Monoclinic PtLiAu2 from first principles

PtLiAu2 was derived from PtPdAu2 (P2/m; itself made from PdAu by substitution) by replacing Pd by Li.

How was it computed?
VASP relaxed the cell in PBEsol, with PBE PAW potentials (Li_sv, Pt, Au), a 520 eV cutoff, Gaussian smearing of 0.1 eV. A copy was also relaxed with the machine-learned potential MACE-MPA-0.

Computing times, on virtual CPUs of a shared server
Method | k-points | One run
PBEsol (VASP) | 6×11×2 | 86 s on 6 CPUs
MACE-MPA-0 | n/a | under 1 s on 1 CPU
One run is the wall time to compute the 12-atom cell from scratch, at fixed geometry with those k-points, plus any analysis of its bands, orbitals and charges, which differs between methods.

The density of states is a broadened average over interpolated bands, and can be 20% or more from the value at the Fermi level itself.

Where are the atoms?
data_PtLiAu2
_symmetry_space_group_name_H-M 'P2/m'
_symmetry_Int_Tables_number 10
_cell_length_a 4.901
_cell_length_b 2.788
_cell_length_c 13.645
_cell_angle_alpha 90
_cell_angle_beta 91.63
_cell_angle_gamma 90
loop_
_atom_site_label
_atom_site_fract_x
_atom_site_fract_y
_atom_site_fract_z
Li1 0.3306 0 0.1677
Li2 0.5 0.5 0.5
Pt1 0 0 0.5
Pt2 0.8345 0.5 0.1641
Au1 0 0 0
Au2 0.667 0 0.3287
Au3 0.1732 0.5 0.3362
Au4 0.5 0.5 0

What is known of its stability?
At 0 K, MACE-MPA-0 finds no imaginary vibration in a supercell of 48 atoms.

What does the calculation predict?
Property | Method and value
Formation energy (eV/atom) | PBEsol gives −0.264, MACE-MPA-0 gives −0.280
Volume per atom (Å³) | PBEsol gives 15.53, MACE-MPA-0 gives 16.46
Bulk modulus (GPa) | MACE-MPA-0 gives 114
Density of states within 0.4 eV of E_F (states/eV per atom) | PBEsol gives 0.37

It has no band gap in PBEsol, and the states at the Fermi level are mainly Pt d and Au d.